Relaxed structures: Al2TeS

Hydrostatic pressure was applied to Al2TeS. The atoms and the lattice relaxed at each pressure.

Al2TeS (Fmmm), at 1 GPa, relaxed in r2SCAN (VASP):
{"group": "Fmmm", "cell": {"a": 6.234, "b": 11.042, "c": 11.526}, "sites": [["Al", "8f", 0.25, 0.25, 0.25], ["Al", "8g", 0.2266, 0, 0], ["S", "8h", 0, 0.1586, 0], ["Te", "8i", 0, 0, 0.3272]]}

Al2TeS (Fmmm), at 1 GPa, relaxed in PBEsol (VASP):
{"group": "Fmmm", "cell": {"a": 6.247, "b": 10.733, "c": 10.906}, "sites": [["Al", "8f", 0.25, 0.25, 0.25], ["Al", "8g", 0.2253, 0, 0], ["S", "8h", 0, 0.1658, 0], ["Te", "8i", 0, 0, 0.3181]]}

Al2TeS (Fmmm), at 2 GPa, relaxed in r2SCAN (VASP):
{"group": "Fmmm", "cell": {"a": 6.211, "b": 10.902, "c": 11.347}, "sites": [["Al", "8f", 0.25, 0.25, 0.25], ["Al", "8g", 0.2264, 0, 0], ["S", "8h", 0, 0.1608, 0], ["Te", "8i", 0, 0, 0.3252]]}

Al2TeS (Fmmm), at 2 GPa, relaxed in PBEsol (VASP):
{"group": "Fmmm", "cell": {"a": 6.227, "b": 10.602, "c": 10.762}, "sites": [["Al", "8f", 0.25, 0.25, 0.25], ["Al", "8g", 0.2249, 0, 0], ["S", "8h", 0, 0.1683, 0], ["Te", "8i", 0, 0, 0.3164]]}

Al2TeS (Fmmm), at 3 GPa, relaxed in r2SCAN (VASP):
{"group": "Fmmm", "cell": {"a": 6.191, "b": 10.779, "c": 11.192}, "sites": [["Al", "8f", 0.25, 0.25, 0.25], ["Al", "8g", 0.2263, 0, 0], ["S", "8h", 0, 0.1628, 0], ["Te", "8i", 0, 0, 0.3234]]}

Al2TeS (Fmmm), at 3 GPa, relaxed in PBEsol (VASP):
{"group": "Fmmm", "cell": {"a": 6.211, "b": 10.48, "c": 10.634}, "sites": [["Al", "8f", 0.25, 0.25, 0.25], ["Al", "8g", 0.2244, 0, 0], ["S", "8h", 0, 0.1706, 0], ["Te", "8i", 0, 0, 0.3149]]}
